Lu2FeZnO6 (R-3)

This crystal was derived from La2FeZnO6 (R-3) by replacing La by Lu.

Method
PBEsol: plane-wave DFT (our DFT code), gave the structure
MACE-MPA-0: machine-learned potential, relaxed for itself
r2SCAN: meta-GGA DFT (our DFT code), relaxed for itself
mBEEF: meta-GGA DFT (VASP), at the PBEsol geometry

Computing times, on virtual CPUs of a shared AMD EPYC server
Method | k-points | One run
PBEsol (our DFT code) | 7×7×7 | 1.9 min on 1 CPU
r2SCAN (our DFT code) | 7×7×7 | 50 s on 1 CPU
mBEEF (VASP) | 7×7×7 | not given
HSE06 (our DFT code) | 7×7×7 | 56 s on 12 CPUs
MACE-MPA-0 | n/a | under 1 s on 1 CPU
One run is the wall time to compute the 10-atom cell from scratch, at fixed geometry with those k-points, plus any analysis of its bands, orbitals and charges, which differs between methods.

mBEEF is a meta-GGA that was fitted to molecules, solids and adsorption together. mBEEF typically makes a semiconductor's gap 0.5 eV too narrow. The density of states is a broadened average over interpolated bands, and can be 20% or more from the value at the Fermi level itself. Bulk Lu2FeZnO6 was computed with parallel spins. At its relaxed geometry under PBEsol, the lower of two antiparallel starts ends about 20 meV per magnetic atom higher, and no other order was tried.

Structure
The crystal is trigonal, R-3 (No. 148, hexagonal axes), with a = 5.411 Å, c = 12.574 Å. Its sites are O 18f (0.0296, 0.4129, 0.2523); Fe 3b (0, 0, 1/2); Zn 3a (0, 0, 0); Lu 6c (0, 0, 0.2680).

Properties
Property | Method and value
Band gap (eV) | PBEsol gives 0.00, r2SCAN gives 0.00, mBEEF gives 0.75
Formation energy (eV/atom) | PBEsol gives −2.404
Spin moment per atom (μB) | PBEsol gives 0.20, r2SCAN gives 0.40, mBEEF gives 0.20
Volume per atom (Å³) | PBEsol gives 10.63, MACE-MPA-0 gives 11.78
Bulk modulus (GPa) | PBEsol gives 144, MACE-MPA-0 gives 113
Density of states at E_F (states/eV per atom) | PBEsol gives 0.54, r2SCAN gives 0.18
Shear modulus (GPa) | PBEsol gives 49, MACE-MPA-0 gives 42

It has no band gap in PBEsol, and the states at the Fermi level are mainly Fe d. PBEsol+DMFT in the program w2dynamics has no result, as its self-consistent loop didn't settle.

Stability
At 0 K, PBEsol finds no imaginary vibration at the zone centre, though r2SCAN finds it unstable, with imaginary vibration at the zone centre (down to 41i cm⁻¹).